Relaxed structures: CdZnSn2O6

Shear strain was applied to CdZnSn2O6 between [11-20] and [0001]. The strain is the decrease of the right angle between them, in hundredths of a radian. Only the atoms relaxed in the strained cells.

CdZnSn2O6 (R3), +1.5% shear strain between [11-20] and [0001], relaxed in PBE (VASP):
10
Lattice="2.7022 -4.8803 -1.5814 -0.0368 -4.9009 3.1627 -2.7757 -4.9214 -1.5814" pbc="T T T"
O 1.105 -8.525 -1.763
O -0.915 -6.217 -1.693
O -2.161 -8.549 -0.113
Sn -0.093 -12.444 0.001
Cd -0.059 -9.267 0
Zn -0.057 -5.379 0
Sn -0.017 -2.224 0.001
O 1.846 -6.183 0.102
O -1.1 -6.213 1.594
O 0.899 -8.513 1.871

CdZnSn2O6 (R3), +3% shear strain between [11-20] and [0001], relaxed in PBE (VASP):
10
Lattice="2.6655 -4.8598 -1.5814 -0.0735 -4.9009 3.1627 -2.8125 -4.942 -1.5814" pbc="T T T"
O 1.057 -8.52 -1.761
O -0.971 -6.23 -1.688
O -2.218 -8.567 -0.11
Sn -0.186 -12.443 0.002
Cd -0.119 -9.263 0.001
Zn -0.113 -5.384 -0.001
Sn -0.033 -2.225 0.002
O 1.793 -6.162 0.1
O -1.159 -6.223 1.594
O 0.847 -8.496 1.862

CdZnSn2O6 (R3), +4.5% shear strain between [11-20] and [0001], relaxed in PBE (VASP):
10
Lattice="2.6287 -4.8392 -1.5814 -0.1103 -4.9009 3.1627 -2.8493 -4.9625 -1.5814" pbc="T T T"
O 1.009 -8.515 -1.76
O -1.028 -6.243 -1.683
O -2.275 -8.585 -0.107
Sn -0.279 -12.44 0.003
Cd -0.179 -9.258 0.002
Zn -0.169 -5.391 -0.001
Sn -0.05 -2.227 0.003
O 1.738 -6.141 0.097
O -1.218 -6.233 1.594
O 0.796 -8.478 1.853
